Relaxed structures: Ge5Si3

In Ge5Si3, a fraction x of the Ge atoms was replaced by Sn. Every composition used one cell of 8 atoms with 5 of these sites, and the atoms and the lattice relaxed.

Ge5Si3 (Cm), relaxed in SG4 (VASP):
{"group": "Cm", "cell": {"a": 13.023, "b": 3.933, "c": 6.796, "beta": 100.09}, "sites": [["Ge", "2a", 0.0631, 0.5, 0.1826], ["Ge", "2a", 0.0643, 0, 0.693], ["Ge", "2a", 0.3092, 0, 0.4364], ["Ge", "2a", 0.3133, 0.5, 0.9375], ["Ge", "2a", 0.4999, 0, 0.5], ["Si", "2a", 0, 0, 0.0002], ["Si", "2a", 0.2496, 0.5, 0.2484], ["Si", "2a", 0.2506, 0, 0.7518]]}

Ge5Si3 (Cm), relaxed in r2SCAN+rVV10 (our DFT code):
{"group": "Cm", "cell": {"a": 13.04, "b": 3.937, "c": 6.806, "beta": 100.07}, "sites": [["Ge", "2a", 0.0631, 0.5, 0.183], ["Ge", "2a", 0.0642, 0, 0.6926], ["Ge", "2a", 0.3094, 0, 0.4365], ["Ge", "2a", 0.3132, 0.5, 0.9376], ["Ge", "2a", 0.4999, 0, 0.5], ["Si", "2a", 0, 0, 0.0001], ["Si", "2a", 0.2496, 0.5, 0.2486], ["Si", "2a", 0.2505, 0, 0.7516]]}

Ge5Si3 (Cm), relaxed in HSEsol (our DFT code):
{"group": "Cm", "cell": {"a": 12.999, "b": 3.922, "c": 6.788, "beta": 100.05}, "sites": [["Ge", "2a", 0.063, 0.5, 0.1832], ["Ge", "2a", 0.0641, 0, 0.6924], ["Ge", "2a", 0.3096, 0, 0.4366], ["Ge", "2a", 0.3132, 0.5, 0.9376], ["Ge", "2a", 0.4999, 0, 0.4999], ["Si", "2a", 0.0001, 0, 0.0001], ["Si", "2a", 0.2496, 0.5, 0.2486], ["Si", "2a", 0.2505, 0, 0.7515]]}

Ge5Si3 (Cm), relaxed in LDA (CP2K):
{"group": "Cm", "cell": {"a": 12.913, "b": 3.899, "c": 6.74, "beta": 100.08}, "sites": [["Ge", "2a", 0.063, 0.5, 0.1835], ["Ge", "2a", 0.064, 0, 0.692], ["Ge", "2a", 0.3098, 0, 0.4366], ["Ge", "2a", 0.3131, 0.5, 0.9375], ["Ge", "2a", 0.5, 0, 0.5001], ["Si", "2a", 0.0001, 0, 0.0001], ["Si", "2a", 0.2496, 0.5, 0.2488], ["Si", "2a", 0.2504, 0, 0.7514]]}

Sn2Ge3Si3 (Cm), relaxed in r2SCAN (our DFT code):
{"group": "Cm", "cell": {"a": 13.63, "b": 4.099, "c": 7.11, "beta": 99.94}, "sites": [["Ge", "2a", 0.0669, 0.5, 0.1761], ["Ge", "2a", 0.0683, 0, 0.7038], ["Ge", "2a", 0.299, 0, 0.4334], ["Si", "2a", 0.0109, 0, 0.0031], ["Si", "2a", 0.2456, 0.5, 0.2566], ["Si", "2a", 0.2463, 0, 0.7394], ["Sn", "2a", 0.3167, 0.5, 0.9378], ["Sn", "2a", 0.4963, 0, 0.4998]]}

Sn2Ge3Si3 (Cm), relaxed in PBEsol (our DFT code):
{"group": "Cm", "cell": {"a": 13.6, "b": 4.093, "c": 7.093, "beta": 99.96}, "sites": [["Ge", "2a", 0.0668, 0.5, 0.1761], ["Ge", "2a", 0.0683, 0, 0.704], ["Ge", "2a", 0.2989, 0, 0.433], ["Si", "2a", 0.0108, 0, 0.0035], ["Si", "2a", 0.2457, 0.5, 0.2562], ["Si", "2a", 0.2465, 0, 0.7396], ["Sn", "2a", 0.3168, 0.5, 0.9378], ["Sn", "2a", 0.4962, 0, 0.4998]]}

Sn2Ge3Si3 (Cm), relaxed in SG4 (VASP):
{"group": "Cm", "cell": {"a": 13.559, "b": 4.08, "c": 7.072, "beta": 99.96}, "sites": [["Ge", "2a", 0.0668, 0.5, 0.1759], ["Ge", "2a", 0.0684, 0, 0.7044], ["Ge", "2a", 0.2985, 0, 0.4327], ["Si", "2a", 0.011, 0, 0.0038], ["Si", "2a", 0.2457, 0.5, 0.2562], ["Si", "2a", 0.2465, 0, 0.7395], ["Sn", "2a", 0.3171, 0.5, 0.9379], ["Sn", "2a", 0.496, 0, 0.4997]]}

Sn2Ge3Si3 (Cm), relaxed in r2SCAN+rVV10 (our DFT code):
{"group": "Cm", "cell": {"a": 13.588, "b": 4.086, "c": 7.088, "beta": 99.94}, "sites": [["Ge", "2a", 0.0669, 0.5, 0.1762], ["Ge", "2a", 0.0682, 0, 0.7038], ["Ge", "2a", 0.299, 0, 0.4333], ["Si", "2a", 0.0109, 0, 0.0033], ["Si", "2a", 0.2456, 0.5, 0.2566], ["Si", "2a", 0.2463, 0, 0.7393], ["Sn", "2a", 0.3168, 0.5, 0.9379], ["Sn", "2a", 0.4962, 0, 0.4997]]}

Sn2Ge3Si3 (Cm), relaxed in HSE06 (our DFT code):
{"group": "Cm", "cell": {"a": 13.633, "b": 4.096, "c": 7.115, "beta": 99.9}, "sites": [["Ge", "2a", 0.0668, 0.5, 0.1762], ["Ge", "2a", 0.0682, 0, 0.7036], ["Ge", "2a", 0.2993, 0, 0.4335], ["Si", "2a", 0.0105, 0, 0.003], ["Si", "2a", 0.2457, 0.5, 0.2562], ["Si", "2a", 0.2465, 0, 0.7398], ["Sn", "2a", 0.3166, 0.5, 0.9378], ["Sn", "2a", 0.4964, 0, 0.4997]]}

Sn2Ge3Si3 (Cm), relaxed in LDA (CP2K):
{"group": "Cm", "cell": {"a": 13.426, "b": 4.043, "c": 7.002, "beta": 99.99}, "sites": [["Ge", "2a", 0.0666, 0.5, 0.1768], ["Ge", "2a", 0.0678, 0, 0.7027], ["Ge", "2a", 0.2998, 0, 0.4335], ["Si", "2a", 0.0102, 0, 0.0031], ["Si", "2a", 0.2459, 0.5, 0.2561], ["Si", "2a", 0.2466, 0, 0.7401], ["Sn", "2a", 0.3164, 0.5, 0.9377], ["Sn", "2a", 0.4966, 0, 0.5]]}

Sn3Ge2Si3 (Cm), relaxed in r2SCAN (our DFT code):
{"group": "Cm", "cell": {"a": 13.89, "b": 4.193, "c": 7.259, "beta": 100.0}, "sites": [["Ge", "2a", 0.1871, 0, 0.0622], ["Ge", "2a", 0.497, 0, 0.4993], ["Si", "2a", 0.0104, 0, 0.0023], ["Si", "2a", 0.2442, 0.5, 0.2326], ["Si", "2a", 0.2485, 0, 0.7663], ["Sn", "2a", 0.1894, 0.5, 0.5637], ["Sn", "2a", 0.4346, 0.5, 0.3019], ["Sn", "2a", 0.4388, 0, 0.8217]]}

Sn3Ge2Si3 (Cm), relaxed in PBEsol (our DFT code):
{"group": "Cm", "cell": {"a": 13.855, "b": 4.187, "c": 7.235, "beta": 100.02}, "sites": [["Ge", "2a", 0.0028, 0.5, 0.501], ["Ge", "2a", 0.3127, 0.5, 0.937], ["Si", "2a", 0.2516, 0.5, 0.2334], ["Si", "2a", 0.256, 0, 0.7676], ["Si", "2a", 0.4895, 0.5, 0.998], ["Sn", "2a", 0.0614, 0.5, 0.1781], ["Sn", "2a", 0.0658, 0, 0.6988], ["Sn", "2a", 0.3102, 0, 0.4361]]}

Sn3Ge2Si3 (Cm), relaxed in SG4 (VASP):
{"group": "Cm", "cell": {"a": 13.815, "b": 4.174, "c": 7.212, "beta": 100.03}, "sites": [["Ge", "2a", 0.0029, 0.5, 0.501], ["Ge", "2a", 0.3126, 0.5, 0.9367], ["Si", "2a", 0.2516, 0.5, 0.2329], ["Si", "2a", 0.2562, 0, 0.768], ["Si", "2a", 0.4892, 0.5, 0.998], ["Sn", "2a", 0.0614, 0.5, 0.1778], ["Sn", "2a", 0.066, 0, 0.6994], ["Sn", "2a", 0.31, 0, 0.4361]]}

Sn3Ge2Si3 (Cm), relaxed in r2SCAN+rVV10 (our DFT code):
{"group": "Cm", "cell": {"a": 13.844, "b": 4.179, "c": 7.235, "beta": 100.01}, "sites": [["Ge", "2a", 0.1872, 0, 0.0624], ["Ge", "2a", 0.497, 0, 0.4993], ["Si", "2a", 0.0105, 0, 0.0023], ["Si", "2a", 0.2442, 0.5, 0.2325], ["Si", "2a", 0.2484, 0, 0.7664], ["Sn", "2a", 0.1894, 0.5, 0.5636], ["Sn", "2a", 0.4345, 0.5, 0.3018], ["Sn", "2a", 0.4388, 0, 0.8217]]}

Sn3Ge2Si3 (Cm), relaxed in HSE06 (our DFT code):
{"group": "Cm", "cell": {"a": 13.884, "b": 4.186, "c": 7.261, "beta": 99.96}, "sites": [["Ge", "2a", 0.1871, 0, 0.0621], ["Ge", "2a", 0.4971, 0, 0.4996], ["Si", "2a", 0.01, 0, 0.0024], ["Si", "2a", 0.2444, 0.5, 0.2329], ["Si", "2a", 0.2485, 0, 0.7657], ["Sn", "2a", 0.1895, 0.5, 0.5635], ["Sn", "2a", 0.4346, 0.5, 0.3021], ["Sn", "2a", 0.4387, 0, 0.8218]]}

Sn3Ge2Si3 (Cm), relaxed in HSEsol (our DFT code):
{"group": "Cm", "cell": {"a": 13.776, "b": 4.154, "c": 7.203, "beta": 99.97}, "sites": [["Ge", "2a", 0.1872, 0, 0.0623], ["Ge", "2a", 0.4971, 0, 0.4995], ["Si", "2a", 0.0102, 0, 0.0024], ["Si", "2a", 0.2443, 0.5, 0.2329], ["Si", "2a", 0.2485, 0, 0.7657], ["Sn", "2a", 0.1894, 0.5, 0.5633], ["Sn", "2a", 0.4346, 0.5, 0.3022], ["Sn", "2a", 0.4387, 0, 0.8216]]}

Sn3Ge2Si3 (Cm), relaxed in LDA (CP2K):
{"group": "Cm", "cell": {"a": 13.666, "b": 4.129, "c": 7.139, "beta": 100.04}, "sites": [["Ge", "2a", 0.1871, 0, 0.0625], ["Ge", "2a", 0.4971, 0, 0.4991], ["Si", "2a", 0.0098, 0, 0.0021], ["Si", "2a", 0.2446, 0.5, 0.2335], ["Si", "2a", 0.2485, 0, 0.7653], ["Sn", "2a", 0.1893, 0.5, 0.5637], ["Sn", "2a", 0.4348, 0.5, 0.3026], ["Sn", "2a", 0.4388, 0, 0.8212]]}

Sn4GeSi3 (Cm), relaxed in r2SCAN (our DFT code):
{"group": "Cm", "cell": {"a": 14.172, "b": 4.278, "c": 7.397, "beta": 100.08}, "sites": [["Ge", "2a", 0.4998, 0, 0.4998], ["Si", "2a", 0, 0, 0.0002], ["Si", "2a", 0.2497, 0.5, 0.2489], ["Si", "2a", 0.2505, 0, 0.7513], ["Sn", "2a", 0.063, 0.5, 0.1841], ["Sn", "2a", 0.0637, 0, 0.6913], ["Sn", "2a", 0.3101, 0, 0.4368], ["Sn", "2a", 0.3131, 0.5, 0.9375]]}

Sn4GeSi3 (Cm), relaxed in PBEsol (our DFT code):
{"group": "Cm", "cell": {"a": 14.127, "b": 4.266, "c": 7.372, "beta": 100.1}, "sites": [["Ge", "2a", 0.4998, 0, 0.4998], ["Si", "2a", 0, 0, 0.0003], ["Si", "2a", 0.2497, 0.5, 0.2488], ["Si", "2a", 0.2505, 0, 0.7515], ["Sn", "2a", 0.063, 0.5, 0.1839], ["Sn", "2a", 0.0638, 0, 0.6915], ["Sn", "2a", 0.31, 0, 0.4367], ["Sn", "2a", 0.3131, 0.5, 0.9375]]}

Sn4GeSi3 (Cm), relaxed in SG4 (VASP):
{"group": "Cm", "cell": {"a": 14.09, "b": 4.255, "c": 7.351, "beta": 100.11}, "sites": [["Ge", "2a", 0.4998, 0, 0.4997], ["Si", "2a", 0, 0, 0.0003], ["Si", "2a", 0.2497, 0.5, 0.2487], ["Si", "2a", 0.2505, 0, 0.7516], ["Sn", "2a", 0.063, 0.5, 0.1838], ["Sn", "2a", 0.0639, 0, 0.6916], ["Sn", "2a", 0.3098, 0, 0.4367], ["Sn", "2a", 0.3132, 0.5, 0.9375]]}

Sn4GeSi3 (Cm), relaxed in r2SCAN+rVV10 (our DFT code):
{"group": "Cm", "cell": {"a": 14.122, "b": 4.263, "c": 7.371, "beta": 100.08}, "sites": [["Ge", "2a", 0.4998, 0, 0.4998], ["Si", "2a", 0, 0, 0.0003], ["Si", "2a", 0.2498, 0.5, 0.2489], ["Si", "2a", 0.2505, 0, 0.7513], ["Sn", "2a", 0.063, 0.5, 0.1842], ["Sn", "2a", 0.0637, 0, 0.6912], ["Sn", "2a", 0.3102, 0, 0.4368], ["Sn", "2a", 0.3131, 0.5, 0.9375]]}

Sn4GeSi3 (Cm), relaxed in HSE06 (our DFT code):
{"group": "Cm", "cell": {"a": 14.158, "b": 4.27, "c": 7.394, "beta": 100.03}, "sites": [["Ge", "2a", 0.4998, 0, 0.4998], ["Si", "2a", 0.0001, 0, 0.0002], ["Si", "2a", 0.2497, 0.5, 0.2487], ["Si", "2a", 0.2505, 0, 0.7514], ["Sn", "2a", 0.063, 0.5, 0.184], ["Sn", "2a", 0.0638, 0, 0.6915], ["Sn", "2a", 0.31, 0, 0.4368], ["Sn", "2a", 0.3131, 0.5, 0.9376]]}

Sn4GeSi3 (Cm), relaxed in LDA (CP2K):
{"group": "Cm", "cell": {"a": 13.928, "b": 4.205, "c": 7.269, "beta": 100.09}, "sites": [["Ge", "2a", 0.4999, 0, 0.4999], ["Si", "2a", 0.0001, 0, 0.0002], ["Si", "2a", 0.2498, 0.5, 0.249], ["Si", "2a", 0.2504, 0, 0.7513], ["Sn", "2a", 0.0629, 0.5, 0.1844], ["Sn", "2a", 0.0636, 0, 0.691], ["Sn", "2a", 0.3103, 0, 0.4368], ["Sn", "2a", 0.3131, 0.5, 0.9375]]}

Sn5Si3 (Cm), relaxed in r2SCAN (our DFT code):
{"group": "Cm", "cell": {"a": 14.421, "b": 4.348, "c": 7.536, "beta": 100.0}, "sites": [["Si", "2a", 0.2477, 0.5, 0.2441], ["Si", "2a", 0.2521, 0, 0.7566], ["Si", "2a", 0.4994, 0.5, 0.9992], ["Sn", "2a", 0.0009, 0.5, 0.5005], ["Sn", "2a", 0.1843, 0, 0.0623], ["Sn", "2a", 0.1991, 0.5, 0.5662], ["Sn", "2a", 0.4308, 0.5, 0.293], ["Sn", "2a", 0.4356, 0, 0.8279]]}

Sn5Si3 (Cm), relaxed in PBEsol (our DFT code):
{"group": "Cm", "cell": {"a": 14.368, "b": 4.333, "c": 7.511, "beta": 100.02}, "sites": [["Si", "2a", 0.2476, 0.5, 0.2441], ["Si", "2a", 0.2519, 0, 0.7569], ["Si", "2a", 0.4996, 0.5, 0.999], ["Sn", "2a", 0.0011, 0.5, 0.5008], ["Sn", "2a", 0.1843, 0, 0.0624], ["Sn", "2a", 0.1994, 0.5, 0.5663], ["Sn", "2a", 0.4307, 0.5, 0.2925], ["Sn", "2a", 0.4354, 0, 0.828]]}

Sn5Si3 (Cm), relaxed in SG4 (VASP):
{"group": "Cm", "cell": {"a": 14.329, "b": 4.321, "c": 7.491, "beta": 100.02}, "sites": [["Si", "2a", 0.2474, 0.5, 0.2438], ["Si", "2a", 0.2518, 0, 0.7572], ["Si", "2a", 0.4997, 0.5, 0.9988], ["Sn", "2a", 0.0013, 0.5, 0.501], ["Sn", "2a", 0.1842, 0, 0.0625], ["Sn", "2a", 0.1998, 0.5, 0.5665], ["Sn", "2a", 0.4305, 0.5, 0.2918], ["Sn", "2a", 0.4353, 0, 0.8284]]}

Sn5Si3 (Cm), relaxed in r2SCAN+rVV10 (our DFT code):
{"group": "Cm", "cell": {"a": 14.368, "b": 4.332, "c": 7.507, "beta": 100.0}, "sites": [["Si", "2a", 0.2477, 0.5, 0.2441], ["Si", "2a", 0.252, 0, 0.7567], ["Si", "2a", 0.4995, 0.5, 0.9991], ["Sn", "2a", 0.001, 0.5, 0.5006], ["Sn", "2a", 0.1842, 0, 0.0624], ["Sn", "2a", 0.1992, 0.5, 0.5663], ["Sn", "2a", 0.4308, 0.5, 0.293], ["Sn", "2a", 0.4356, 0, 0.8279]]}

Sn5Si3 (Cm), relaxed in HSE06 (our DFT code):
{"group": "Cm", "cell": {"a": 14.401, "b": 4.338, "c": 7.528, "beta": 99.95}, "sites": [["Si", "2a", 0.2478, 0.5, 0.2442], ["Si", "2a", 0.2521, 0, 0.7566], ["Si", "2a", 0.4995, 0.5, 0.9992], ["Sn", "2a", 0.0009, 0.5, 0.5006], ["Sn", "2a", 0.1843, 0, 0.0623], ["Sn", "2a", 0.1989, 0.5, 0.5662], ["Sn", "2a", 0.4309, 0.5, 0.2932], ["Sn", "2a", 0.4356, 0, 0.8278]]}

Sn5Si3 (Cm), relaxed in HSEsol (our DFT code):
{"group": "Cm", "cell": {"a": 14.281, "b": 4.303, "c": 7.465, "beta": 99.96}, "sites": [["Si", "2a", 0.2477, 0.5, 0.2442], ["Si", "2a", 0.252, 0, 0.7565], ["Si", "2a", 0.4996, 0.5, 0.9991], ["Sn", "2a", 0.001, 0.5, 0.5007], ["Sn", "2a", 0.1844, 0, 0.0623], ["Sn", "2a", 0.1989, 0.5, 0.5662], ["Sn", "2a", 0.4309, 0.5, 0.2933], ["Sn", "2a", 0.4356, 0, 0.8276]]}
